Computed properties of ZrHf4N5 (I4/mmm)

This crystal was modelled from ZrTi4N5 (I4/mmm; itself made from TiN by substitution) by replacing Ti by Hf.

VASP relaxed the cell in LDA, with PBE PAW potentials (N, Zr_sv, Hf_pv), a 520 eV cutoff, Gaussian smearing of 0.1 eV. A copy was also relaxed with the machine-learned potential PET-OMat-S and PBE (Quantum ESPRESSO).

Computing times, on virtual CPUs of a shared server
Method | k-points | One run
LDA (VASP) | 9×9×9 | not given
PBE (Quantum ESPRESSO) | 9×9×9 | 4.5 min on 8 CPUs
r2SCAN (VASP) | 9×9×9 | not given
PET-OMat-S | n/a | under 1 s on 1 CPU
One run is the wall time to compute the 10-atom cell from scratch, at fixed geometry with those k-points, plus any analysis of its bands, orbitals and charges, which differs between methods.

The density of states is a broadened average over interpolated bands, and can be 20% or more from the value at the Fermi level itself.

Method | Formation energy (eV/atom) | Volume per atom (Å³) | Bulk modulus (GPa) | Density of states at E_F (states/eV per atom)
LDA | −2.211 | 11.22 | n/a | 0.30
PET-OMat-S | −1.808 | 11.75 | 252 | n/a
PBE | −1.737 | 11.79 | n/a | 0.32

It has no band gap in LDA, and the states at the Fermi level are mainly Hf d.

At 0 K, PET-OMat-S finds no imaginary vibration in a supercell of 40 atoms.

The crystal is tetragonal, I4/mmm (No. 139), with a = 3.166 Å, c = 22.388 Å. Its sites are N 4e (0, 0, 0.1015), 4e (0, 0, 0.3005), 2b (0, 0, 1/2); Hf 4e (0, 0, 0.4003), 4e (0, 0, 0.2006); Zr 2a (0, 0, 0).